Relaxed structures: Ta2NbC3

Films of Ta2NbC3 with (10-10) faces were cut to different thicknesses. Each has the bulk's composition, and bare surfaces. Indices refer to the conventional cell of the ordered crystal (P-3m1). On the cubic axes of the simpler crystal in which Nb and Ta aren't told apart, (10-10) is of the type {211}. The in-plane lattice was held at the bulk's, and all atoms relaxed.

Ta2NbC3 (P-3m1), relaxed in LDA (GPAW):
{"group": "P-3m1", "cell": {"a": 3.118, "c": 7.644}, "sites": [["C", "1b", 0, 0, 0.5], ["C", "2d", "1/3", "2/3", 0.1684], ["Nb", "1a", 0, 0, 0], ["Ta", "2d", "1/3", "2/3", 0.6677]]}

The (10-10) surface of Ta2NbC3 (P-3m1), 5.4 Å film, relaxed in LDA (GPAW):
12
Lattice="3.1184 0 0 0 7.644 0 0 0 17.5167" pbc="T T F"
C 0 1.186 6.638
Ta 0 5.15 6.769
Nb 1.559 0.145 7.402
C 1.559 3.925 7.363
Ta 0 2.577 8.115
C 0 6.353 8.357
C 1.559 1.291 9.16
Ta 1.559 5.067 9.402
Nb 0 7.499 10.115
C 0 3.719 10.154
Ta 1.559 2.494 10.748
C 1.559 6.458 10.878

The (10-10) surface of Ta2NbC3 (P-3m1), 8.1 Å film, relaxed in LDA (GPAW):
18
Lattice="3.1184 0 0 0 7.644 0 0 0 20.2267" pbc="T T F"
C 0 1.18 6.664
Ta 0 5.101 6.759
Nb 1.559 0.126 7.411
C 1.559 3.897 7.37
Ta 0 2.547 8.2
C 0 6.321 8.32
C 1.559 1.266 9.164
Ta 1.559 5.116 9.343
Nb 0 0 10.113
C 0 3.822 10.113
Ta 1.559 2.528 10.884
C 1.559 6.378 11.062
C 0 1.323 11.907
Ta 0 5.097 12.027
Nb 1.559 7.518 12.816
C 1.559 3.747 12.857
Ta 0 2.543 13.468
C 0 6.464 13.563

The (10-10) surface of Ta2NbC3 (P-3m1), 10.8 Å film, relaxed in LDA (GPAW):
24
Lattice="3.1184 0 0 0 7.644 0 0 0 22.9367" pbc="T T F"
C 0 1.196 6.671
Ta 0 5.099 6.74
Nb 1.559 0.137 7.406
C 1.559 3.888 7.361
Ta 0 2.56 8.221
C 0 6.332 8.307
C 1.559 1.272 9.184
Ta 1.559 5.102 9.297
C 0 3.814 10.124
Nb 0 7.6 10.095
Ta 1.559 2.54 10.968
C 1.559 6.367 11.047
C 0 1.277 11.889
Ta 0 5.104 11.969
Nb 1.559 0.044 12.842
C 1.559 3.83 12.813
Ta 0 2.542 13.639
C 0 6.372 13.753
C 1.559 1.312 14.63
Ta 1.559 5.084 14.716
Nb 0 7.507 15.531
C 0 3.756 15.576
Ta 1.559 2.545 16.197
C 1.559 6.448 16.266
